Relaxed structures: SrLa2P

Films of SrLa2P with (11-20) faces were cut to different thicknesses. Each has the bulk's composition, and bare surfaces. Indices refer to the conventional cell of the ordered crystal (R3m). The in-plane lattice was held at the bulk's, and all atoms relaxed.

SrLa2P (R3m), relaxed in PBEsol:
{"group": "R3m", "cell": {"a": 4.066, "c": 31.442}, "sites": [["La", "3a", 0, 0, 0.2192], ["La", "3a", 0, 0, 0.448], ["P", "3a", 0, 0, 0.8339], ["Sr", "3a", 0, 0, 0.0001]]}

The (11-20) surface of SrLa2P (R3m), 4.1 Å film, relaxed in r2SCAN:
8
Lattice="10.944 -0.0188 0 -1.5806 7.0564 0 0 0 15.0329" pbc="T T F"
Sr 9.946 4.389 6.385
La 3.172 1.947 6.573
La 5.776 6.85 6.572
P 4.474 4.399 6.944
P 5.264 0.87 8.089
La 6.566 3.322 8.46
La 2.382 5.475 8.46
Sr 10.736 0.861 8.648

The (11-20) surface of SrLa2P (R3m), 4.1 Å film, relaxed in PBEsol:
8
Lattice="10.7402 0.0001 0 -1.5392 6.8719 0 0 0 15.0329" pbc="T T F"
Sr 9.77 4.29 6.259
P 4.397 4.294 6.649
La 3.166 1.787 6.732
La 5.63 6.8 6.733
La 6.4 3.364 8.3
La 2.396 5.223 8.301
P 5.167 0.858 8.384
Sr 10.539 0.854 8.773

The (11-20) surface of SrLa2P (R3m), 6.1 Å film, relaxed in r2SCAN:
12
Lattice="10.944 -0.0188 0 -1.5806 7.0564 0 0 0 17.0658" pbc="T T F"
P 4.424 4.497 6.427
Sr 10.016 4.102 6.46
La 3.354 1.913 6.631
La 7.156 -0.002 6.659
Sr -0.11 0.617 8.533
P 5.244 0.96 8.533
La 6.276 3.735 8.533
La 2.594 5.273 8.533
La 7.156 -0.002 10.407
La 3.354 1.913 10.435
Sr 10.016 4.102 10.605
P 4.424 4.497 10.639

The (11-20) surface of SrLa2P (R3m), 6.1 Å film, relaxed in PBEsol:
12
Lattice="10.7402 0.0001 0 -1.5392 6.8719 0 0 0 17.0658" pbc="T T F"
Sr 9.869 3.829 6.502
P 4.315 4.455 6.465
La 3.301 1.889 6.646
La 7.016 0.097 6.686
Sr -0.044 0.439 8.533
P 5.14 0.997 8.533
La 6.171 3.719 8.533
La 2.497 5.202 8.533
La 7.016 0.097 10.38
La 3.301 1.889 10.42
Sr 9.869 3.829 10.563
P 4.315 4.455 10.601

The (11-20) surface of SrLa2P (R3m), 8.1 Å film, relaxed in r2SCAN:
16
Lattice="10.944 -0.0188 0 -1.5806 7.0564 0 0 0 19.0987" pbc="T T F"
Sr -0.853 3.904 6.338
La 7.085 0.048 6.536
La 3.392 1.993 6.491
P 4.399 4.562 6.452
P 5.217 1.037 8.409
Sr 10.85 0.387 8.548
La 6.295 3.809 8.584
La 2.568 5.336 8.591
La 7.086 0.28 10.515
La 3.358 1.807 10.508
Sr 10.06 3.916 10.551
P 4.426 4.566 10.689
P 5.189 1.034 12.647
La 6.295 3.576 12.563
La 2.601 5.521 12.608
Sr -0.062 0.375 12.761

The (11-20) surface of SrLa2P (R3m), 8.1 Å film, relaxed in PBEsol:
16
Lattice="10.7402 0.0001 0 -1.5392 6.8719 0 0 0 19.0987" pbc="T T F"
Sr -0.749 3.717 6.392
La 3.342 1.913 6.549
P 4.306 4.48 6.487
La 6.906 0.145 6.588
P 5.111 1.049 8.497
Sr 10.664 0.315 8.572
La 6.206 3.752 8.573
La 2.478 5.228 8.594
La 6.976 0.316 10.526
La 3.248 1.792 10.505
Sr 9.894 3.751 10.527
P 4.341 4.485 10.602
La 6.137 3.581 12.511
La 2.572 5.349 12.549
P 5.075 1.044 12.612
Sr 0.021 0.281 12.706
